Relaxed structures: NiAuSnSb

In NiAuSnSb, one Sn atom in 9 was replaced by Ga, As or Cd. All runs used one cell of 36 atoms, in which the atoms and the lattice relaxed.

NiAuSnSb (P3m1), relaxed in r2SCAN:
{"group": "P3m1", "cell": {"a": 4.138, "c": 5.359}, "sites": [["Au", "1a", 0, 0, 0.5043], ["Ni", "1a", 0, 0, 0.0038], ["Sb", "1b", "1/3", "2/3", 0.2025], ["Sn", "1c", "2/3", "1/3", 0.7893]]}

NiAuSnSb (P3m1), relaxed in PBEsol:
{"group": "P3m1", "cell": {"a": 4.119, "c": 5.311}, "sites": [["Au", "1a", 0, 0, 0.4964], ["Ni", "1a", 0, 0, 0.9959], ["Sb", "1b", "1/3", "2/3", 0.795], ["Sn", "1c", "2/3", "1/3", 0.2127]]}

NiAuSnSb (P3m1), relaxed in r2SCAN+rVV10:
{"group": "P3m1", "cell": {"a": 4.119, "c": 5.331}, "sites": [["Au", "1a", 0, 0, 0.5042], ["Ni", "1a", 0, 0, 0.0038], ["Sb", "1b", "1/3", "2/3", 0.2033], ["Sn", "1c", "2/3", "1/3", 0.7887]]}

NiAuSnSb (P3m1), relaxed in HSE06:
{"group": "P3m1", "cell": {"a": 4.115, "c": 5.372}, "sites": [["Au", "1a", 0, 0, 0.5027], ["Ni", "1a", 0, 0, 0.003], ["Sb", "1b", "1/3", "2/3", 0.2032], ["Sn", "1c", "2/3", "1/3", 0.791]]}

NiAuSnSb (P3m1), relaxed in HISS:
{"group": "P3m1", "cell": {"a": 4.09, "c": 5.363}, "sites": [["Au", "1a", 0, 0, 0.4975], ["Ni", "1a", 0, 0, 0.9972], ["Sb", "1b", "1/3", "2/3", 0.798], ["Sn", "1c", "2/3", "1/3", 0.2073]]}

Ga substituting for Sn in NiAuSnSb (P3m1), 1 in 9, relaxed in r2SCAN:
{"group": "R3m", "cell": {"a": 12.354, "c": 16.054}, "sites": [["Au", "9b", 0.1036, 0.2071, 0.0513], ["Au", "9b", 0.11, 0.555, 0.0543], ["Au", "9b", 0.1107, 0.2214, 0.7217], ["Ga", "3a", 0, 0, 0.9514], ["Ni", "9b", 0.1096, 0.2193, 0.8883], ["Ni", "9b", 0.11, 0.555, 0.8871], ["Ni", "9b", 0.111, 0.2221, 0.5546], ["Sb", "9b", 0.221, 0.1105, 0.8232], ["Sb", "9b", 0.2215, 0.4431, 0.1541], ["Sb", "9b", 0.2222, 0.1111, 0.1551], ["Sn", "3a", 0, 0, 0.2927], ["Sn", "3a", 0, 0, 0.6245], ["Sn", "18c", 0.0015, 0.3348, 0.627]]}

Ga substituting for Sn in NiAuSnSb (P3m1), 1 in 9, relaxed in PBEsol:
{"group": "R3m", "cell": {"a": 12.295, "c": 15.915}, "sites": [["Au", "9b", 0.1034, 0.2067, 0.0519], ["Au", "9b", 0.11, 0.555, 0.0545], ["Au", "9b", 0.1105, 0.2211, 0.7217], ["Ga", "3a", 0, 0, 0.9523], ["Ni", "9b", 0.1096, 0.2192, 0.8883], ["Ni", "9b", 0.1098, 0.5549, 0.887], ["Ni", "9b", 0.1111, 0.2221, 0.5543], ["Sb", "9b", 0.221, 0.1105, 0.8223], ["Sb", "9b", 0.2213, 0.4426, 0.1528], ["Sb", "9b", 0.222, 0.444, 0.8213], ["Sn", "3a", 0, 0, 0.2933], ["Sn", "3a", 0, 0, 0.6247], ["Sn", "18c", 0, 0.3317, 0.9612]]}

Ga substituting for Sn in NiAuSnSb (P3m1), 1 in 9, relaxed in r2SCAN+rVV10:
{"group": "R3m", "cell": {"a": 12.295, "c": 15.975}, "sites": [["Au", "9b", 0.1035, 0.2069, 0.0515], ["Au", "9b", 0.11, 0.555, 0.0544], ["Au", "9b", 0.1106, 0.2212, 0.7216], ["Ga", "3a", 0, 0, 0.9517], ["Ni", "9b", 0.1097, 0.2194, 0.8883], ["Ni", "9b", 0.11, 0.555, 0.8871], ["Ni", "9b", 0.1111, 0.2221, 0.5545], ["Sb", "9b", 0.221, 0.1105, 0.823], ["Sb", "9b", 0.2214, 0.4429, 0.1537], ["Sb", "9b", 0.2222, 0.4443, 0.8216], ["Sn", "3a", 0, 0, 0.2928], ["Sn", "3a", 0, 0, 0.6245], ["Sn", "18c", 0.0015, 0.3348, 0.6273]]}

Ga substituting for Sn in NiAuSnSb (P3m1), 1 in 9, relaxed in HSE06:
{"group": "R3m", "cell": {"a": 12.287, "c": 16.09}, "sites": [["Au", "9b", 0.1037, 0.2073, 0.052], ["Au", "9b", 0.1101, 0.5551, 0.055], ["Au", "9b", 0.1105, 0.2209, 0.7221], ["Ga", "3a", 0, 0, 0.9503], ["Ni", "9b", 0.11, 0.22, 0.8883], ["Ni", "9b", 0.11, 0.555, 0.8875], ["Ni", "9b", 0.111, 0.5555, 0.2215], ["Sb", "9b", 0.221, 0.1105, 0.823], ["Sb", "9b", 0.2214, 0.4429, 0.1538], ["Sb", "9b", 0.2221, 0.1111, 0.1548], ["Sn", "3a", 0, 0, 0.2921], ["Sn", "3a", 0, 0, 0.6235], ["Sn", "18c", 0.0001, 0.3318, 0.96]]}

Ga substituting for Sn in NiAuSnSb (P3m1), 1 in 9, relaxed in HISS:
{"group": "R3m", "cell": {"a": 12.212, "c": 16.055}, "sites": [["Au", "9b", 0.1037, 0.2074, 0.052], ["Au", "9b", 0.1103, 0.5551, 0.055], ["Au", "9b", 0.1104, 0.2207, 0.7222], ["Ga", "3a", 0, 0, 0.9494], ["Ni", "9b", 0.1101, 0.2202, 0.8883], ["Ni", "9b", 0.1101, 0.5551, 0.8875], ["Ni", "9b", 0.1108, 0.5554, 0.2216], ["Sb", "9b", 0.221, 0.1105, 0.8234], ["Sb", "9b", 0.2215, 0.4431, 0.1544], ["Sb", "9b", 0.222, 0.111, 0.1551], ["Sn", "3a", 0, 0, 0.2914], ["Sn", "3a", 0, 0, 0.6231], ["Sn", "18c", 0.0002, 0.3319, 0.9595]]}

As substituting for Sn in NiAuSnSb (P3m1), 1 in 9, relaxed in r2SCAN:
{"group": "R3m", "cell": {"a": 12.378, "c": 16.089}, "sites": [["As", "3a", 0, 0, 0.9485], ["Au", "9b", 0.1101, 0.2201, 0.0543], ["Au", "9b", 0.1101, 0.2201, 0.3874], ["Au", "9b", 0.1108, 0.2215, 0.721], ["Ni", "9b", 0.1066, 0.2132, 0.8896], ["Ni", "9b", 0.1101, 0.5551, 0.8876], ["Ni", "9b", 0.1106, 0.5553, 0.2214], ["Sb", "9b", 0.221, 0.4421, 0.8217], ["Sb", "9b", 0.2219, 0.1109, 0.4884], ["Sb", "9b", 0.222, 0.4439, 0.4876], ["Sn", "3a", 0, 0, 0.2907], ["Sn", "3a", 0, 0, 0.6253], ["Sn", "18c", 0.0008, 0.3351, 0.6265]]}

As substituting for Sn in NiAuSnSb (P3m1), 1 in 9, relaxed in PBEsol:
{"group": "R3m", "cell": {"a": 12.318, "c": 15.939}, "sites": [["As", "3a", 0, 0, 0.9501], ["Au", "9b", 0.1086, 0.2171, 0.0542], ["Au", "9b", 0.1103, 0.2205, 0.3877], ["Au", "9b", 0.1107, 0.2213, 0.7213], ["Ni", "9b", 0.1069, 0.2139, 0.8895], ["Ni", "9b", 0.1102, 0.5551, 0.8875], ["Ni", "9b", 0.1107, 0.5554, 0.2212], ["Sb", "9b", 0.221, 0.4421, 0.8211], ["Sb", "9b", 0.222, 0.444, 0.1538], ["Sb", "9b", 0.222, 0.4441, 0.4869], ["Sn", "3a", 0, 0, 0.2914], ["Sn", "3a", 0, 0, 0.6255], ["Sn", "18c", 0.0008, 0.3324, 0.9606]]}

As substituting for Sn in NiAuSnSb (P3m1), 1 in 9, relaxed in r2SCAN+rVV10:
{"group": "R3m", "cell": {"a": 12.319, "c": 16.009}, "sites": [["As", "3a", 0, 0, 0.9493], ["Au", "9b", 0.1096, 0.2192, 0.0542], ["Au", "9b", 0.1102, 0.2203, 0.3874], ["Au", "9b", 0.1107, 0.2214, 0.721], ["Ni", "9b", 0.1067, 0.2135, 0.8896], ["Ni", "9b", 0.1101, 0.5551, 0.8876], ["Ni", "9b", 0.1107, 0.5553, 0.2213], ["Sb", "9b", 0.221, 0.4421, 0.8215], ["Sb", "9b", 0.2219, 0.4438, 0.4873], ["Sb", "9b", 0.2221, 0.111, 0.488], ["Sn", "3a", 0, 0, 0.2909], ["Sn", "3a", 0, 0, 0.6253], ["Sn", "18c", 0.0008, 0.3325, 0.9601]]}

As substituting for Sn in NiAuSnSb (P3m1), 1 in 9, relaxed in HSE06:
{"group": "R3m", "cell": {"a": 12.308, "c": 16.139}, "sites": [["As", "3a", 0, 0, 0.9477], ["Au", "9b", 0.1093, 0.2185, 0.0545], ["Au", "9b", 0.1097, 0.2195, 0.3879], ["Au", "9b", 0.1104, 0.2207, 0.7214], ["Ni", "9b", 0.1069, 0.2137, 0.8897], ["Ni", "9b", 0.1098, 0.5549, 0.8876], ["Ni", "9b", 0.1104, 0.5552, 0.2215], ["Sb", "9b", 0.2207, 0.4414, 0.8219], ["Sb", "9b", 0.222, 0.111, 0.488], ["Sb", "9b", 0.2221, 0.4443, 0.4877], ["Sn", "3a", 0, 0, 0.2895], ["Sn", "3a", 0, 0, 0.6241], ["Sn", "18c", 0.0006, 0.3349, 0.6264]]}

As substituting for Sn in NiAuSnSb (P3m1), 1 in 9, relaxed in HISS:
{"group": "R3m", "cell": {"a": 12.233, "c": 16.118}, "sites": [["As", "3a", 0, 0, 0.9471], ["Au", "9b", 0.1096, 0.2192, 0.3879], ["Au", "9b", 0.1096, 0.2193, 0.0545], ["Au", "9b", 0.1103, 0.2206, 0.7214], ["Ni", "9b", 0.1069, 0.2139, 0.8896], ["Ni", "9b", 0.1098, 0.5549, 0.8877], ["Ni", "9b", 0.1103, 0.5551, 0.2216], ["Sb", "9b", 0.2207, 0.4413, 0.8223], ["Sb", "9b", 0.2217, 0.1108, 0.4885], ["Sb", "9b", 0.2222, 0.4444, 0.4882], ["Sn", "3a", 0, 0, 0.2888], ["Sn", "3a", 0, 0, 0.6236], ["Sn", "18c", 0.0004, 0.3348, 0.6259]]}

Cd substituting for Sn in NiAuSnSb (P3m1), 1 in 9, relaxed in r2SCAN:
{"group": "R3m", "cell": {"a": 12.395, "c": 16.067}, "sites": [["Au", "9b", 0.108, 0.554, 0.0549], ["Au", "9b", 0.1096, 0.5548, 0.7194], ["Au", "9b", 0.1106, 0.2213, 0.7208], ["Cd", "3a", 0, 0, 0.9595], ["Ni", "9b", 0.104, 0.552, 0.5523], ["Ni", "9b", 0.111, 0.5555, 0.2215], ["Ni", "9b", 0.1111, 0.2221, 0.2211], ["Sb", "9b", 0.2187, 0.1093, 0.152], ["Sb", "9b", 0.2199, 0.1099, 0.8246], ["Sb", "9b", 0.2217, 0.1109, 0.4886], ["Sn", "3a", 0, 0, 0.2939], ["Sn", "3a", 0, 0, 0.6254], ["Sn", "18c", 0.0001, 0.3331, 0.9592]]}

Cd substituting for Sn in NiAuSnSb (P3m1), 1 in 9, relaxed in PBEsol:
{"group": "R3m", "cell": {"a": 12.331, "c": 15.93}, "sites": [["Au", "9b", 0.1082, 0.5541, 0.0551], ["Au", "9b", 0.1106, 0.5553, 0.7199], ["Au", "9b", 0.1106, 0.2213, 0.7209], ["Cd", "3a", 0, 0, 0.9594], ["Ni", "9b", 0.1045, 0.5522, 0.5525], ["Ni", "9b", 0.1109, 0.5554, 0.2213], ["Ni", "9b", 0.1111, 0.5556, 0.8878], ["Sb", "9b", 0.2191, 0.1095, 0.1515], ["Sb", "9b", 0.2195, 0.1098, 0.8236], ["Sb", "9b", 0.2221, 0.111, 0.4873], ["Sn", "3a", 0, 0, 0.2947], ["Sn", "3a", 0, 0, 0.6258], ["Sn", "18c", 0.0001, 0.333, 0.9601]]}

Cd substituting for Sn in NiAuSnSb (P3m1), 1 in 9, relaxed in r2SCAN+rVV10:
{"group": "R3m", "cell": {"a": 12.334, "c": 15.986}, "sites": [["Au", "9b", 0.108, 0.554, 0.055], ["Au", "9b", 0.1098, 0.5549, 0.7195], ["Au", "9b", 0.1106, 0.2212, 0.7209], ["Cd", "3a", 0, 0, 0.9596], ["Ni", "9b", 0.104, 0.552, 0.5524], ["Ni", "9b", 0.111, 0.5555, 0.2215], ["Ni", "9b", 0.111, 0.2221, 0.2211], ["Sb", "9b", 0.2188, 0.1094, 0.1517], ["Sb", "9b", 0.2198, 0.1099, 0.8243], ["Sb", "9b", 0.2218, 0.1109, 0.4882], ["Sn", "3a", 0, 0, 0.2941], ["Sn", "3a", 0, 0, 0.6256], ["Sn", "18c", 0.0001, 0.3331, 0.9595]]}

Cd substituting for Sn in NiAuSnSb (P3m1), 1 in 9, relaxed in HSE06:
{"group": "R3m", "cell": {"a": 12.321, "c": 16.119}, "sites": [["Au", "9b", 0.1076, 0.5538, 0.0555], ["Au", "9b", 0.1085, 0.5543, 0.7201], ["Au", "9b", 0.1106, 0.2212, 0.7213], ["Cd", "3a", 0, 0, 0.9594], ["Ni", "9b", 0.1036, 0.5518, 0.5523], ["Ni", "9b", 0.1109, 0.2219, 0.2215], ["Ni", "9b", 0.1111, 0.5555, 0.2218], ["Sb", "9b", 0.2183, 0.1091, 0.1515], ["Sb", "9b", 0.2198, 0.1099, 0.8242], ["Sb", "9b", 0.2215, 0.1108, 0.4885], ["Sn", "3a", 0, 0, 0.2938], ["Sn", "3a", 0, 0, 0.625], ["Sn", "18c", 0.0002, 0.3329, 0.9587]]}

Cd substituting for Sn in NiAuSnSb (P3m1), 1 in 9, relaxed in HISS:
{"group": "R3m", "cell": {"a": 12.25, "c": 16.082}, "sites": [["Au", "9b", 0.1077, 0.5539, 0.0555], ["Au", "9b", 0.108, 0.554, 0.7203], ["Au", "9b", 0.1106, 0.2212, 0.7214], ["Cd", "3a", 0, 0, 0.9592], ["Ni", "9b", 0.1035, 0.5517, 0.5522], ["Ni", "9b", 0.1109, 0.2218, 0.2215], ["Ni", "9b", 0.1111, 0.2222, 0.5552], ["Sb", "9b", 0.2181, 0.1091, 0.1516], ["Sb", "9b", 0.2199, 0.11, 0.8246], ["Sb", "9b", 0.2213, 0.1107, 0.4892], ["Sn", "3a", 0, 0, 0.2931], ["Sn", "3a", 0, 0, 0.6247], ["Sn", "18c", 0.0003, 0.3329, 0.9581]]}
